Relaxed structures: InGa5P4As2

In InGa5P4As2, one Ga atom in 15 (site 4 of 5) was replaced by Zn or Cd. All runs used one cell of 36 atoms, in which the atoms and the lattice relaxed.

Zn substituting for Ga (site 4 of 5) in InGa5P4As2 (Cm), 1 in 15, relaxed in r2SCAN:
36
Lattice="-2.5892 0 9.0757 -7.3773 -5.8776 -0.0007 7.3773 -5.8776 0.0007" pbc="T T T"
In -3.408 -5.869 0.438
In 3.969 -3.927 0.439
In 3.993 -7.837 0.463
Ga 0.487 -9.773 1.024
Ga 0.487 -5.901 1.024
Ga 0.502 -1.959 1.023
P 0.316 -7.837 2.389
P -7.033 -5.868 2.391
P 0.345 -3.928 2.392
As -3.067 -9.806 3.016
As -3.067 -5.868 3.016
As -3.079 -1.959 3.03
Ga -1.734 -7.837 3.572
Ga 5.648 -5.9 3.574
Ga -1.729 -3.896 3.574
Zn 2.054 -7.837 3.98
Ga -5.302 -5.85 4.036
Ga 2.075 -3.946 4.037
As -5.477 -7.837 5.466
As 1.899 -5.906 5.472
As -5.478 -3.89 5.471
P -1.465 -7.837 5.918
P -8.849 -5.875 5.917
P -1.472 -3.921 5.918
Ga -0.283 -9.801 6.574
Ga -0.283 -5.872 6.574
Ga -0.307 -1.959 6.57
Ga -3.563 -7.837 7.036
Ga 3.797 -5.875 7.025
Ga -3.58 -3.921 7.024
P -3.734 -9.8 8.378
P -3.734 -5.873 8.378
P -3.723 -1.959 8.375
P -7.427 -7.837 8.898
P -0.059 -5.89 8.905
P -7.436 -3.906 8.905

Zn substituting for Ga (site 4 of 5) in InGa5P4As2 (Cm), 1 in 15, relaxed in PBEsol:
36
Lattice="-2.5814 0 9.0497 -7.3541 -5.8594 -0.0005 7.3541 -5.8594 0.0005" pbc="T T T"
In -3.396 -5.85 0.434
In 3.958 -3.916 0.435
In 3.986 -7.812 0.459
Ga 0.483 -9.742 1.024
Ga 0.483 -5.883 1.024
Ga 0.499 -1.953 1.024
P 0.32 -7.812 2.386
P -7.009 -5.849 2.383
P 0.345 -3.916 2.383
As -3.059 -9.776 3.006
As -3.059 -5.849 3.006
As -3.079 -1.953 3.023
Ga -1.727 -7.812 3.561
Ga 5.634 -5.882 3.561
Ga -1.72 -3.883 3.56
Zn 2.042 -7.812 3.965
Ga -5.289 -5.829 4.027
Ga 2.065 -3.936 4.027
As -5.461 -7.812 5.453
As 1.893 -5.899 5.453
As -5.462 -3.866 5.453
P -1.46 -7.812 5.901
P -8.82 -5.856 5.899
P -1.466 -3.91 5.899
Ga -0.284 -9.77 6.558
Ga -0.284 -5.854 6.558
Ga -0.309 -1.953 6.555
Ga -3.551 -7.812 7.016
Ga 3.786 -5.857 7.003
Ga -3.568 -3.909 7.002
P -3.709 -1.953 8.35
P -3.722 -9.77 8.353
P -3.722 -5.855 8.353
P -7.403 -7.812 8.876
P -0.058 -5.873 8.884
P -7.412 -3.892 8.883

Cd substituting for Ga (site 4 of 5) in InGa5P4As2 (Cm), 1 in 15, relaxed in r2SCAN:
36
Lattice="-2.5984 0 9.1162 -7.4154 -5.8948 -0.0042 7.4154 -5.8948 0.0042" pbc="T T T"
In 4.024 -7.86 0.435
In -3.429 -5.885 0.435
In 3.987 -3.94 0.439
Ga 0.479 -9.806 1.013
Ga 0.479 -5.913 1.013
Ga 0.511 -1.965 1.031
P 0.195 -7.86 2.316
P -7.048 -5.874 2.395
P 0.367 -3.95 2.399
As -3.087 -9.85 3.024
As -3.087 -5.87 3.024
As -2.968 -1.965 2.981
Ga -1.793 -7.86 3.585
Ga 5.712 -5.899 3.59
Ga -1.703 -3.926 3.586
Cd 2.07 -7.86 3.981
Ga -5.32 -5.871 4.045
Ga 2.095 -3.954 4.049
As -5.5 -7.86 5.485
As 1.895 -5.823 5.591
As -5.52 -4.002 5.587
P -1.468 -7.86 5.94
P -8.896 -5.898 5.937
P -1.48 -3.927 5.942
Ga -0.311 -9.841 6.632
Ga -0.311 -5.878 6.632
Ga -0.302 -1.965 6.601
Ga -3.575 -7.86 7.065
Ga 3.836 -5.888 7.073
Ga -3.579 -3.937 7.068
P -3.752 -9.831 8.412
P -3.752 -5.888 8.412
P -3.724 -1.965 8.406
P -7.456 -7.86 8.933
P -0.06 -5.911 8.961
P -7.475 -3.914 8.957

Cd substituting for Ga (site 4 of 5) in InGa5P4As2 (Cm), 1 in 15, relaxed in PBEsol:
36
Lattice="-2.5892 0 9.0889 -7.3891 -5.8772 -0.0042 7.3891 -5.8772 0.0042" pbc="T T T"
In 4.014 -7.836 0.43
In -3.414 -5.867 0.43
In 3.975 -3.928 0.434
Ga 0.475 -9.777 1.013
Ga 0.475 -5.896 1.013
Ga 0.507 -1.959 1.032
P 0.202 -7.836 2.316
P -7.022 -5.857 2.386
P 0.367 -3.939 2.39
As -3.077 -9.821 3.012
As -3.077 -5.851 3.012
As -2.969 -1.959 2.974
Ga -1.786 -7.836 3.575
Ga 5.694 -5.882 3.577
Ga -1.695 -3.914 3.573
Cd 2.058 -7.836 3.969
Ga -5.305 -5.851 4.035
Ga 2.084 -3.944 4.04
As -5.481 -7.836 5.47
As 1.887 -5.818 5.57
As -5.502 -3.977 5.566
P -1.462 -7.836 5.922
P -8.863 -5.88 5.918
P -1.474 -3.915 5.922
Ga -0.313 -9.811 6.615
Ga -0.313 -5.862 6.615
Ga -0.303 -1.959 6.584
Ga -3.562 -7.836 7.044
Ga 3.824 -5.871 7.05
Ga -3.565 -3.925 7.045
P -3.737 -9.801 8.386
P -3.737 -5.871 8.386
P -3.707 -1.959 8.38
P -7.43 -7.836 8.91
P -0.058 -5.894 8.938
P -7.447 -3.901 8.933
